Orthorhombic InGa2Sb3 from first principles

This crystal was derived from InGa2As3 (I-4m2; itself made from GaAs by substitution) by replacing As by P, then replacing P by N, then rearranging the Ga and In atoms into a pattern of space group C222, then replacing N by Sb.

Method
We optimised the atoms and lattice with plane-wave PBEsol, keeping the symmetry. For comparison we relaxed it with the machine-learned potential PET-OMat-S+D3(BJ) and r2SCAN.

Computing times, on virtual CPUs of a shared Intel Xeon (Granite Rapids) server
Method | k-points | One run
PBEsol | 4×4×4 | 3.2 min on 1 CPU
r2SCAN | 4×4×4 | 2 min on 1 CPU
PET-OMat-S+D3(BJ) | n/a | under 1 s on 1 CPU
One run is the wall time to compute the 12-atom cell from scratch, at fixed geometry with those k-points, plus any analysis of its bands, orbitals and charges, which differs between methods.

Properties
Property | Method and value
Band gap (eV) | PBEsol gives 0.00, r2SCAN gives 0.11
Formation energy (eV/atom) | PBEsol gives −0.093, PET-OMat-S+D3(BJ) gives −0.057
Volume per atom (Å³) | PBEsol gives 30.50, PET-OMat-S+D3(BJ) gives 30.79, r2SCAN gives 30.87
Bulk modulus (GPa) | PBEsol gives 48, PET-OMat-S+D3(BJ) gives 46

It has no band gap in PBEsol.

Stability
At 0 K, PBEsol finds no imaginary vibration at the zone centre.

Structure
data_InGa2Sb3
_symmetry_space_group_name_H-M 'C222'
_symmetry_Int_Tables_number 21
_cell_length_a 6.244
_cell_length_b 18.718
_cell_length_c 6.264
_cell_angle_alpha 90
_cell_angle_beta 90
_cell_angle_gamma 90
loop_
_atom_site_label
_atom_site_fract_x
_atom_site_fract_y
_atom_site_fract_z
Ga1 0 0.5 0
Ga2 0 0 0.5
Ga3 0 0.3366 0.5
In1 0 0.1669 0
Sb1 0.25 0.25 0.7263
Sb2 0.2583 0.0798 0.2551